CrFeNi4S8 (F-43m)

CrFeNi4S8 was derived from FeNi2S4 (Fd-3m) by replacing 50% of the Fe by Cr in an ordered pattern.

Method
Structure relaxed by PBEsol in the program VASP. Relaxed separately: the machine-learned potential SevenNet-l3i5.

Computing times, on virtual CPUs of a shared server
Method | k-points | One run
PBEsol (VASP) | 6×6×6 | 60 s on 8 CPUs
r2SCAN (VASP) | 6×6×6 | 6.1 min on 6 CPUs
SevenNet-l3i5 | n/a | under 1 s on 1 CPU
One run is the wall time to compute the 14-atom cell from scratch, at fixed geometry with those k-points, plus any analysis of its bands, orbitals and charges, which differs between methods.

The density of states is a broadened average over interpolated bands, and can be 20% or more from the value at the Fermi level itself. The properties listed below are for a state with no moment on Cr, Fe or Ni. The formation energy's elemental references include the S8 molecule.

Properties
Property | PBEsol | SevenNet-l3i5
Formation energy (eV/atom) | −0.472 | −0.372
Volume per atom (Å³) | 14.41 | 15.28
Bulk modulus (GPa) | n/a | 114
Density of states within 0.4 eV of E_F (states/eV per atom) | 0.62 | n/a

It has no band gap in PBEsol.

Stability
At 0 K, SevenNet-l3i5 finds no imaginary vibration at the zone centre. Its PBEsol energy of mixing from FeNi2S4 and CrNi2S4 in the Fd-3m structure is +7 meV/atom.

Structure
The crystal is cubic (F-43m). Its primitive cell in extended XYZ format, in Å:
14
Lattice="0 -3.8005 5.3748 3.2914 1.9003 5.3748 -3.2914 1.9003 5.3748" pbc="T T T"
S 0 0 14.199
S 0 -1.981 8.762
S 1.715 0.99 8.762
S -1.715 0.99 8.762
S -1.72 -0.993 11.391
S 1.72 -0.993 11.391
S 0 1.986 11.391
S 0 0 5.961
Cr 0 0 12.093
Fe 0 0 8.062
Ni 0 0 2.022
Ni 0 -1.894 4.701
Ni 1.641 0.947 4.701
Ni -1.641 0.947 4.701